Relaxed structures: Cd4Hg2SeTe5

One point defect at a time was put into Cd4Hg2SeTe5: Te vacancy (site 1 of 5); Cd-on-Hg antisite (next to 1 Se and 3 Te); Te-on-Hg antisite (next to 1 Se and 3 Te). The perfect cell has 36 atoms. Its lattice was held, and the atoms relaxed.

Cd4Hg2SeTe5 (P3m1), relaxed in HSE06:
{"group": "P3m1", "cell": {"a": 4.596, "c": 22.46}, "sites": [["Cd", "1a", 0, 0, 0.5015], ["Cd", "1a", 0, 0, 0.992], ["Cd", "1b", "1/3", "2/3", 0.6712], ["Cd", "1c", "2/3", "1/3", 0.3315], ["Hg", "1b", "1/3", "2/3", 0.1622], ["Hg", "1c", "2/3", "1/3", 0.8407], ["Se", "1c", "2/3", "1/3", 0.9603], ["Te", "1a", 0, 0, 0.1188], ["Te", "1a", 0, 0, 0.6278], ["Te", "1b", "1/3", "2/3", 0.2884], ["Te", "1b", "1/3", "2/3", 0.7975], ["Te", "1c", "2/3", "1/3", 0.458]]}

A neutral Te vacancy (site 1 of 5) in Cd4Hg2SeTe5 (P3m1), 36-atom cell, relaxed in HSE06:
35
Lattice="-6.8946 3.9806 0 0 -7.9612 0 0 0 22.4596" pbc="T T T"
Cd -2.369 -4.18 0.023
Cd -4.525 -0.199 0.023
Cd 0 -0.204 0.275
Se 0 -5.518 0.766
Se -2.289 -1.521 0.846
Se -4.605 2.459 0.846
Hg 0 -5.458 3.461
Hg -2.302 -1.47 3.561
Hg -4.592 2.51 3.561
Te -4.608 -2.786 4.501
Te 0 -2.811 4.493
Te -2.287 1.194 4.501
Cd -4.598 -2.722 7.362
Cd 0 -2.727 7.356
Cd -2.296 1.259 7.362
Te -2.297 -4.047 8.338
Te -4.597 -0.067 8.338
Te 0 -0.064 8.336
Cd 0 -7.926 11.199
Cd -2.27 -3.991 11.201
Cd -4.625 -0.01 11.201
Te -4.601 -5.301 12.136
Te -2.294 -1.32 12.136
Te 0 -5.293 12.263
Cd -2.183 -1.35 14.978
Cd -4.711 2.631 14.978
Cd 0 -5.048 15.17
Te -2.309 -6.586 15.894
Te -4.585 -2.606 15.894
Te 0 -2.495 16.287
Hg -3.917 -2.421 18.596
Hg -2.978 1.56 18.596
Te -2.009 -4.049 19.698
Te -4.885 -0.068 19.698
Hg 0 -1.028 19.845

A neutral Te vacancy (site 1 of 5) in Cd4Hg2SeTe5 (P3m1), 36-atom cell, relaxed in PBEsol:
35
Lattice="-6.8258 3.9408 0 0 -7.8817 0 0 0 22.2671" pbc="T T T"
Cd -2.34 -4.139 0.024
Cd -4.486 -0.199 0.024
Cd 0 -0.226 0.141
Se 0 -5.481 0.718
Se -2.27 -1.51 0.82
Se -4.556 2.431 0.82
Hg 0 -5.424 3.396
Hg -2.264 -1.443 3.514
Hg -4.562 2.498 3.514
Te 0 -2.797 4.456
Te -4.556 -2.749 4.467
Te -2.27 1.192 4.467
Cd -4.553 -2.694 7.296
Cd 0 -2.702 7.289
Cd -2.272 1.247 7.296
Te -2.276 -4.006 8.281
Te -4.55 -0.066 8.281
Te 0 -0.064 8.277
Cd 0 -7.842 11.11
Cd -2.25 -3.949 11.113
Cd -4.576 -0.008 11.113
Te -4.559 -5.246 12.058
Te -2.267 -1.305 12.058
Te 0 -5.232 12.181
Cd -2.148 -1.332 14.875
Cd -4.678 2.609 14.875
Cd 0 -4.96 15.052
Te -2.279 -6.504 15.746
Te -4.547 -2.564 15.746
Te 0 -2.449 16.24
Hg -3.887 -2.372 18.436
Hg -2.939 1.569 18.436
Te -1.947 -3.964 19.523
Te -4.879 -0.023 19.523
Hg 0 -1.236 19.691

A neutral Te vacancy (site 1 of 5) in Cd4Hg2SeTe5 (P3m1), 36-atom cell, relaxed in r2SCAN:
35
Lattice="-6.8929 3.9796 0 0 -7.9592 0 0 0 22.4694" pbc="T T T"
Cd -2.369 -4.19 0.02
Cd -4.524 -0.211 0.02
Cd 0 -0.217 0.238
Se 0 -5.531 0.742
Se -2.285 -1.531 0.826
Se -4.608 2.449 0.826
Hg 0 -5.469 3.44
Hg -2.291 -1.464 3.551
Hg -4.602 2.515 3.551
Te -4.602 -2.782 4.502
Te 0 -2.82 4.495
Te -2.291 1.198 4.502
Cd -4.597 -2.72 7.363
Cd 0 -2.725 7.359
Cd -2.296 1.259 7.363
Te -2.297 -4.046 8.346
Te -4.596 -0.066 8.346
Te 0 -0.062 8.345
Cd 0 -7.919 11.211
Cd -2.269 -3.989 11.211
Cd -4.624 -0.009 11.211
Te -4.601 -5.298 12.152
Te -2.292 -1.318 12.152
Te 0 -5.287 12.282
Cd -2.181 -1.351 14.998
Cd -4.712 2.629 14.998
Cd 0 -5.032 15.192
Te -2.304 -6.583 15.905
Te -4.589 -2.603 15.905
Te 0 -2.482 16.327
Hg -3.916 -2.436 18.62
Hg -2.976 1.543 18.62
Te -1.986 -4.052 19.709
Te -4.907 -0.072 19.709
Hg 0 -0.965 19.831

A neutral Cd-on-Hg antisite (next to 1 Se and 3 Te) in Cd4Hg2SeTe5 (P3m1), 36-atom cell, relaxed in HSE06:
{"group": "P31m", "cell": {"a": 7.961, "c": 22.46}, "sites": [["Cd", "1a", 0, 0, 0.1575], ["Cd", "1a", 0, 0, 0.6684], ["Cd", "2b", "1/3", "2/3", 0.6685], ["Cd", "3c", 0, 0.3334, 0.4985], ["Cd", "3c", 0, 0.3342, 0.008], ["Cd", "3c", 0, 0.6668, 0.3287], ["Hg", "2b", "1/3", "2/3", 0.1599], ["Hg", "3c", 0, 0.6665, 0.8378], ["Se", "1a", 0, 0, 0.0394], ["Se", "2b", "1/3", "2/3", 0.0401], ["Te", "1a", 0, 0, 0.542], ["Te", "2b", "1/3", "2/3", 0.542], ["Te", "3c", 0, 0.3333, 0.8812], ["Te", "3c", 0, 0.3335, 0.3722], ["Te", "3c", 0, 0.6667, 0.7117], ["Te", "3c", 0, 0.6678, 0.2025]]}

A neutral Cd-on-Hg antisite (next to 1 Se and 3 Te) in Cd4Hg2SeTe5 (P3m1), 36-atom cell, relaxed in PBEsol:
{"group": "P31m", "cell": {"a": 7.882, "c": 22.267}, "sites": [["Cd", "1a", 0, 0, 0.1574], ["Cd", "1a", 0, 0, 0.6679], ["Cd", "2b", "1/3", "2/3", 0.668], ["Cd", "3c", 0, 0.3334, 0.4982], ["Cd", "3c", 0, 0.3341, 0.0089], ["Cd", "3c", 0, 0.667, 0.3287], ["Hg", "2b", "1/3", "2/3", 0.1597], ["Hg", "3c", 0, 0.6667, 0.8377], ["Se", "1a", 0, 0, 0.0393], ["Se", "2b", "1/3", "2/3", 0.0398], ["Te", "1a", 0, 0, 0.5418], ["Te", "2b", "1/3", "2/3", 0.5419], ["Te", "3c", 0, 0.3334, 0.8819], ["Te", "3c", 0, 0.3337, 0.3722], ["Te", "3c", 0, 0.6667, 0.7115], ["Te", "3c", 0, 0.6686, 0.2027]]}

A neutral Cd-on-Hg antisite (next to 1 Se and 3 Te) in Cd4Hg2SeTe5 (P3m1), 36-atom cell, relaxed in r2SCAN:
{"group": "P31m", "cell": {"a": 7.959, "c": 22.469}, "sites": [["Cd", "1a", 0, 0, 0.1571], ["Cd", "1a", 0, 0, 0.6683], ["Cd", "2b", "1/3", "2/3", 0.6684], ["Cd", "3c", 0, 0.3334, 0.4984], ["Cd", "3c", 0, 0.3342, 0.0084], ["Cd", "3c", 0, 0.6669, 0.3287], ["Hg", "2b", "1/3", "2/3", 0.1598], ["Hg", "3c", 0, 0.6665, 0.8378], ["Se", "1a", 0, 0, 0.0393], ["Se", "2b", "1/3", "2/3", 0.0398], ["Te", "1a", 0, 0, 0.5419], ["Te", "2b", "1/3", "2/3", 0.542], ["Te", "3c", 0, 0.3333, 0.8817], ["Te", "3c", 0, 0.3336, 0.3722], ["Te", "3c", 0, 0.6667, 0.7115], ["Te", "3c", 0, 0.6686, 0.2025]]}

A neutral Te-on-Hg antisite (next to 1 Se and 3 Te) in Cd4Hg2SeTe5 (P3m1), 36-atom cell, relaxed in HSE06:
36
Lattice="-6.8946 3.9806 0 0 -7.9612 0 0 0 22.4596" pbc="T T T"
Cd -4.516 0.006 0.119
Cd -6.862 3.902 0.119
Cd -2.357 -3.949 0.25
Se -6.847 -1.358 0.48
Se -2.281 -1.298 0.933
Se -4.615 2.62 0.933
Te -0.838 -4.828 3.137
Hg -4.732 -5.061 3.6
Hg -2.578 -1.341 3.6
Te -4.835 -2.517 4.631
Te -0.176 -2.456 4.639
Te -2.562 1.377 4.636
Cd -4.405 -2.767 7.363
Cd -2.149 -6.694 7.481
Cd -6.771 1.224 7.484
Te -6.744 -4.055 8.375
Te -2.17 -4.058 8.449
Te -4.459 -0.097 8.374
Cd -4.514 -0.048 11.21
Cd -6.814 3.929 11.21
Cd -2.223 -4.027 11.283
Te -6.806 -1.381 12.185
Te -2.219 -1.362 12.198
Te -4.53 2.598 12.198
Cd -6.845 -1.359 15.018
Cd -2.251 -1.347 15.038
Cd -4.558 2.619 15.038
Te -2.25 -6.652 15.986
Te -4.552 -2.682 15.978
Te -6.858 1.289 15.986
Hg -2.283 -6.607 18.819
Hg -4.579 -2.667 18.807
Hg -0.019 -2.686 18.819
Te -4.576 0.002 19.746
Te -6.889 3.957 19.745
Te -2.314 -3.975 19.827

A neutral Te-on-Hg antisite (next to 1 Se and 3 Te) in Cd4Hg2SeTe5 (P3m1), 36-atom cell, relaxed in PBEsol:
36
Lattice="-6.8258 3.9408 0 0 -7.8817 0 0 0 22.2671" pbc="T T T"
Cd -4.43 -0.001 0.12
Cd -6.772 3.826 0.116
Cd -2.329 -3.915 0.368
Se -6.731 -1.376 0.393
Se -2.236 -1.277 0.944
Se -4.568 2.567 0.94
Te -0.824 -4.785 3.004
Hg -4.731 -4.988 3.583
Hg -2.588 -1.296 3.591
Te -4.868 -2.443 4.587
Te -0.196 -2.431 4.593
Te -2.555 1.383 4.591
Cd -4.349 -2.744 7.278
Cd -2.099 -6.627 7.395
Cd -6.688 1.191 7.399
Te -6.659 -4.029 8.288
Te -4.389 -0.101 8.287
Te -2.141 -4.019 8.376
Cd -4.465 -0.041 11.098
Cd -6.747 3.89 11.098
Cd -2.201 -3.982 11.185
Te -6.733 -1.365 12.071
Te -2.197 -1.341 12.095
Te -4.486 2.575 12.094
Cd -6.772 -1.346 14.88
Cd -2.23 -1.329 14.91
Cd -4.517 2.594 14.909
Te -2.226 -6.578 15.854
Te -4.504 -2.656 15.851
Te -6.794 1.273 15.855
Hg -2.271 -6.515 18.669
Hg -4.521 -2.653 18.664
Hg -0.05 -2.672 18.67
Te -4.537 0.003 19.581
Te -0.004 -0.025 19.579
Te -2.297 -3.937 19.746

A neutral Te-on-Hg antisite (next to 1 Se and 3 Te) in Cd4Hg2SeTe5 (P3m1), 36-atom cell, relaxed in r2SCAN:
36
Lattice="-6.8929 3.9796 0 0 -7.9592 0 0 0 22.4694" pbc="T T T"
Cd -4.496 -0.001 0.117
Cd -6.845 3.885 0.118
Cd -2.351 -3.956 0.324
Se -6.814 -1.378 0.442
Se -2.268 -1.29 0.931
Se -4.616 2.601 0.935
Te -0.854 -4.814 3.086
Hg -4.776 -5.034 3.6
Hg -2.631 -1.315 3.593
Te -4.881 -2.492 4.646
Te -0.21 -2.439 4.639
Te -2.584 1.395 4.634
Cd -4.378 -2.778 7.364
Cd -2.121 -6.699 7.468
Cd -6.747 1.208 7.471
Te -6.723 -4.067 8.37
Te -4.433 -0.104 8.369
Te -2.148 -4.066 8.455
Cd -4.509 -0.045 11.206
Cd -6.812 3.926 11.207
Cd -2.221 -4.026 11.292
Te -6.799 -1.382 12.185
Te -2.217 -1.359 12.204
Te -4.528 2.598 12.204
Cd -6.839 -1.361 15.019
Cd -2.251 -1.344 15.047
Cd -4.558 2.617 15.047
Te -2.247 -6.647 15.994
Te -4.548 -2.683 15.988
Te -6.858 1.285 15.993
Hg -2.28 -6.584 18.835
Hg -4.574 -2.671 18.826
Hg -0.039 -2.701 18.834
Te -4.573 0.007 19.755
Te -6.892 3.949 19.755
Te -2.321 -3.971 19.891
